Computed properties of MoGa2 (P6222)

MoGa2 was modelled from MoSn2 (P6222) by replacing Sn by Ga.

r2SCAN: meta-GGA DFT (VASP), gave the structure
PBEsol: plane-wave DFT (VASP), relaxed for itself
PET-OMAD-S: machine-learned potential, relaxed for itself

Computing times, on virtual CPUs of a shared Intel Xeon server
Method | k-points | One run
r2SCAN (VASP) | 7×7×2 | 2.9 min on 8 CPUs
PBEsol (VASP) | 7×7×2 | 2.1 min on 6 CPUs
PET-OMAD-S | n/a | under 1 s on 1 CPU
One run is the wall time to compute the 18-atom cell from scratch, at fixed geometry with those k-points, plus any analysis of its bands, orbitals and charges, which differs between methods.

The density of states is a broadened average over interpolated bands, and can be 20% or more from the value at the Fermi level itself.

The crystal is hexagonal, P6222 (No. 180), with a = 5.298 Å, c = 13.258 Å. Its sites are Mo 3a (0, 0, 0), 3c (1/2, 0, 0); Ga 6f (0, 1/2, 0.0260), 6j (0.3163, 0.1581, 0.1667).

At 0 K, PET-OMAD-S finds no imaginary vibration in a supercell of 72 atoms.

Property | r2SCAN | PBEsol | PET-OMAD-S
Formation energy (eV/atom) | −0.017 | −0.020 | −0.033
Volume per atom (Å³) | 17.91 | 17.44 | 17.36
Bulk modulus (GPa) | n/a | n/a | 109
Density of states within 0.4 eV of E_F (states/eV per atom) | 0.42 | 0.48 | n/a

It has no band gap in r2SCAN, and the states at the Fermi level are mainly Mo d.